Relaxed structures: MgZn5O6

In MgZn5O6, every Zn atom was replaced by Co, Cu or Cd. Each began in the structure of MgZn5O6, and the atoms and the lattice relaxed within its symmetry.

MgCu5O6 (Cm), spin-polarized, relaxed in PBE (VASP):
{"group": "Cm", "cell": {"a": 16.414, "b": 3.256, "c": 5.268, "beta": 91.93}, "sites": [["Cu", "2a", 0.1163, 0, 0.0277], ["Cu", "2a", 0.2142, 0, 0.471], ["Cu", "2a", 0.2816, 0.5, 0.9676], ["Cu", "2a", 0.3856, 0.5, 0.4908], ["Cu", "2a", 0.4445, 0, 0.0003], ["Mg", "2a", 0.0547, 0.5, 0.52], ["O", "2a", 0.0573, 0.5, 0.1359], ["O", "2a", 0.1103, 0, 0.6429], ["O", "2a", 0.2327, 0, 0.1101], ["O", "2a", 0.2718, 0.5, 0.6026], ["O", "2a", 0.3925, 0.5, 0.1236], ["O", "2a", 0.4385, 0, 0.6257]]}

MgCd5O6 (Cm), relaxed in PBE (VASP):
{"group": "Cm", "cell": {"a": 18.882, "b": 3.588, "c": 5.728, "beta": 90.22}, "sites": [["Cd", "2a", 0.1073, 0, 0.9962], ["Cd", "2a", 0.2163, 0, 0.5034], ["Cd", "2a", 0.2782, 0.5, 0.0027], ["Cd", "2a", 0.3926, 0.5, 0.5075], ["Cd", "2a", 0.4486, 0, 0.002], ["Mg", "2a", 0.0561, 0.5, 0.5008], ["O", "2a", 0.057, 0.5, 0.1531], ["O", "2a", 0.1006, 0, 0.6021], ["O", "2a", 0.2191, 0, 0.1125], ["O", "2a", 0.2786, 0.5, 0.6102], ["O", "2a", 0.3897, 0.5, 0.116], ["O", "2a", 0.4559, 0, 0.6118]]}
